Computed properties of AlZrTaC3 (C2/m)

This crystal was modelled from TiZrTaC3 (Imm2; itself made from TaC by substitution) by replacing Ti by Al, then rearranging the Al and Zr atoms into a pattern of space group C2/m.

Method
We optimised the atoms and lattice with plane-wave PBE in GPAW, keeping the symmetry. For comparison we relaxed it with the machine-learned potential SevenNet-0.

Computing times, on virtual CPUs of a shared server
Method | k-points | One run
PBE (GPAW) | 7×7×7 | 2.7 min on 6 CPUs
r2SCAN (VASP) | 7×7×7 | not given
SevenNet-0 | n/a | under 1 s on 1 CPU
One run is the wall time to compute the 12-atom cell from scratch, at fixed geometry with those k-points, plus any analysis of its bands, orbitals and charges, which differs between methods.

The density of states is a broadened average over interpolated bands, and can be 20% or more from the value at the Fermi level itself. The formation energy's elemental references include diamond-cubic C.

Structure
The crystal is monoclinic, C2/m (No. 12), with a = 5.523 Å, b = 9.643 Å, c = 5.461 Å, β = 109.6°. Its sites are C 8j (0.252, 0.338, 0.242), 4i (0.241, 0, 0.241); Al 4g (0, 0.164, 0); Zr 4h (0, 0.332, 1/2); Ta 2c (0, 0, 1/2), 2b (0, 1/2, 0).

Properties
Property | PBE | SevenNet-0
Formation energy (eV/atom) | −0.356 | −0.440
Volume per atom (Å³) | 11.42 | 11.53
Bulk modulus (GPa) | n/a | 235
Density of states within 0.4 eV of E_F (states/eV per atom) | 0.21 | n/a

It has no band gap in PBE, and the states at the Fermi level are mainly C p and Ta d.

Stability
At 0 K, SevenNet-0 finds no imaginary vibration in a supercell of 24 atoms. In PBE another ordering, of space group C2, lies 12 meV/atom lower.